Relaxed structures: Mg4Rh3Ni

In Mg4Rh3Ni, every Ni atom was replaced by Cu or Ir. Each began in the structure of Mg4Rh3Ni, and the atoms and the lattice relaxed within its symmetry.

Mg4Rh3Ni (R-3m), relaxed in BEEF-vdW (VASP):
{"group": "R-3m", "cell": {"a": 4.414, "c": 21.626}, "sites": [["Mg", "6c", 0, 0, 0.1251], ["Mg", "6c", 0, 0, 0.3751], ["Ni", "3a", 0, 0, 0], ["Rh", "3b", 0, 0, 0.5], ["Rh", "6c", 0, 0, 0.2521]]}

Mg4Rh3Ni (R-3m), relaxed in optB88-vdW (VASP):
{"group": "R-3m", "cell": {"a": 4.367, "c": 21.392}, "sites": [["Mg", "6c", 0, 0, 0.125], ["Mg", "6c", 0, 0, 0.3751], ["Ni", "3a", 0, 0, 0], ["Rh", "3b", 0, 0, 0.5], ["Rh", "6c", 0, 0, 0.2521]]}

Mg4Rh3Ni (R-3m), relaxed in revTPSS (VASP):
{"group": "R-3m", "cell": {"a": 4.342, "c": 21.271}, "sites": [["Mg", "6c", 0, 0, 0.1248], ["Mg", "6c", 0, 0, 0.3749], ["Ni", "3a", 0, 0, 0], ["Rh", "3b", 0, 0, 0.5], ["Rh", "6c", 0, 0, 0.2518]]}

Mg4Rh3Ni (R-3m), relaxed in HSEsol (our DFT code):
{"group": "R-3m", "cell": {"a": 4.301, "c": 21.075}, "sites": [["Mg", "6c", 0, 0, 0.1252], ["Mg", "6c", 0, 0, 0.3752], ["Ni", "3a", 0, 0, 0], ["Rh", "3b", 0, 0, 0.5], ["Rh", "6c", 0, 0, 0.2524]]}

Mg4Rh3Ni (R-3m), relaxed in LDA (SIESTA):
{"group": "R-3m", "cell": {"a": 4.298, "c": 21.049}, "sites": [["Mg", "6c", 0, 0, 0.1247], ["Mg", "6c", 0, 0, 0.3748], ["Ni", "3a", 0, 0, 0], ["Rh", "3b", 0, 0, 0.5], ["Rh", "6c", 0, 0, 0.2518]]}

Mg4Rh3Cu (R-3m), relaxed in PBEsol (our DFT code):
{"group": "R-3m", "cell": {"a": 4.362, "c": 21.286}, "sites": [["Cu", "3a", 0, 0, 0], ["Mg", "6c", 0, 0, 0.1267], ["Mg", "6c", 0, 0, 0.3766], ["Rh", "3b", 0, 0, 0.5], ["Rh", "6c", 0, 0, 0.2532]]}

Mg4Rh3Cu (R-3m), relaxed in BEEF-vdW (VASP):
{"group": "R-3m", "cell": {"a": 4.446, "c": 21.694}, "sites": [["Cu", "3a", 0, 0, 0], ["Mg", "6c", 0, 0, 0.127], ["Mg", "6c", 0, 0, 0.377], ["Rh", "3b", 0, 0, 0.5], ["Rh", "6c", 0, 0, 0.2536]]}

Mg4Rh3Cu (R-3m), relaxed in optB88-vdW (VASP):
{"group": "R-3m", "cell": {"a": 4.398, "c": 21.459}, "sites": [["Cu", "3a", 0, 0, 0], ["Mg", "6c", 0, 0, 0.1269], ["Mg", "6c", 0, 0, 0.3769], ["Rh", "3b", 0, 0, 0.5], ["Rh", "6c", 0, 0, 0.2535]]}

Mg4Rh3Cu (R-3m), relaxed in HSEsol (our DFT code):
{"group": "R-3m", "cell": {"a": 4.345, "c": 21.115}, "sites": [["Cu", "3a", 0, 0, 0], ["Mg", "6c", 0, 0, 0.1274], ["Mg", "6c", 0, 0, 0.3774], ["Rh", "3b", 0, 0, 0.5], ["Rh", "6c", 0, 0, 0.2541]]}

Mg4Rh3Ir (R-3m), relaxed in BEEF-vdW (VASP):
{"group": "R-3m", "cell": {"a": 4.439, "c": 21.746}, "sites": [["Ir", "3a", 0, 0, 0], ["Mg", "6c", 0, 0, 0.1252], ["Mg", "6c", 0, 0, 0.3752], ["Rh", "3b", 0, 0, 0.5], ["Rh", "6c", 0, 0, 0.2504]]}

Mg4Rh3Ir (R-3m), relaxed in optB88-vdW (VASP):
{"group": "R-3m", "cell": {"a": 4.397, "c": 21.535}, "sites": [["Ir", "3a", 0, 0, 0], ["Mg", "6c", 0, 0, 0.1252], ["Mg", "6c", 0, 0, 0.3752], ["Rh", "3b", 0, 0, 0.5], ["Rh", "6c", 0, 0, 0.2501]]}

Mg4Rh3Ir (R-3m), relaxed in revTPSS (VASP):
{"group": "R-3m", "cell": {"a": 4.369, "c": 21.403}, "sites": [["Ir", "3a", 0, 0, 0], ["Mg", "6c", 0, 0, 0.1252], ["Mg", "6c", 0, 0, 0.3752], ["Rh", "3b", 0, 0, 0.5], ["Rh", "6c", 0, 0, 0.2504]]}

Mg4Rh3Ir (R-3m), relaxed in HSEsol (our DFT code):
{"group": "R-3m", "cell": {"a": 4.328, "c": 21.207}, "sites": [["Ir", "3a", 0, 0, 0], ["Mg", "6c", 0, 0, 0.1254], ["Mg", "6c", 0, 0, 0.3754], ["Rh", "3b", 0, 0, 0.5], ["Rh", "6c", 0, 0, 0.2506]]}

Mg4Rh3Ir (R-3m), relaxed in LDA (SIESTA):
{"group": "R-3m", "cell": {"a": 4.329, "c": 21.196}, "sites": [["Ir", "3a", 0, 0, 0], ["Mg", "6c", 0, 0, 0.1254], ["Mg", "6c", 0, 0, 0.3754], ["Rh", "3b", 0, 0, 0.5], ["Rh", "6c", 0, 0, 0.2505]]}
